Relaxed structures: BeZn4Se3Te2

In BeZn4Se3Te2, every Zn atom was replaced by Mg or Cd. Each began in the structure of BeZn4Se3Te2, and the atoms and the lattice relaxed within its symmetry.

BeZn4Se3Te2 (Imm2), relaxed in LDA (VASP):
{"group": "Imm2", "cell": {"a": 4.004, "b": 4.013, "c": 28.272}, "sites": [["Be", "2a", 0, 0, 0.3906], ["Se", "2b", 0, 0.5, 0.2531], ["Se", "2b", 0, 0.5, 0.6563], ["Se", "2b", 0, 0.5, 0.8505], ["Te", "2b", 0, 0.5, 0.0513], ["Te", "2b", 0, 0.5, 0.4386], ["Zn", "2a", 0, 0, 0.2049], ["Zn", "2a", 0, 0, 0.6078], ["Zn", "2a", 0, 0, 0.8016], ["Zn", "2a", 0, 0, 0.9953]]}

BeMg4Se3Te2 (Imm2), relaxed in LDA (VASP):
{"group": "Imm2", "cell": {"a": 4.13, "b": 4.172, "c": 30.162}, "sites": [["Be", "2a", 0, 0, 0.39], ["Mg", "2a", 0, 0, 0.2066], ["Mg", "2a", 0, 0, 0.6085], ["Mg", "2a", 0, 0, 0.8043], ["Mg", "2a", 0, 0, 0.9924], ["Se", "2b", 0, 0.5, 0.2549], ["Se", "2b", 0, 0.5, 0.6571], ["Se", "2b", 0, 0.5, 0.8531], ["Te", "2b", 0, 0.5, 0.0499], ["Te", "2b", 0, 0.5, 0.4331]]}

BeCd4Se3Te2 (Imm2), relaxed in LDA (VASP):
{"group": "Imm2", "cell": {"a": 4.207, "b": 4.239, "c": 30.476}, "sites": [["Be", "2b", 0, 0.5, 0.3915], ["Cd", "2b", 0, 0.5, 0.2063], ["Cd", "2b", 0, 0.5, 0.6058], ["Cd", "2b", 0, 0.5, 0.8065], ["Cd", "2b", 0, 0.5, 0.9909], ["Se", "2a", 0, 0, 0.256], ["Se", "2a", 0, 0, 0.6557], ["Se", "2a", 0, 0, 0.8569], ["Te", "2a", 0, 0, 0.0479], ["Te", "2a", 0, 0, 0.4326]]}

BeCd4Se3Te2 (Imm2), held on the lattice of BeZn4Se3Te2, relaxed in LDA (VASP):
{"group": "Imm2", "cell": {"a": 4.003, "b": 4.013, "c": 28.27}, "sites": [["Be", "2a", 0, 0, 0.3901], ["Cd", "2a", 0, 0, 0.2069], ["Cd", "2a", 0, 0, 0.6058], ["Cd", "2a", 0, 0, 0.8079], ["Cd", "2a", 0, 0, 0.9892], ["Se", "2b", 0, 0.5, 0.2572], ["Se", "2b", 0, 0.5, 0.6562], ["Se", "2b", 0, 0.5, 0.8591], ["Te", "2b", 0, 0.5, 0.0473], ["Te", "2b", 0, 0.5, 0.4304]]}
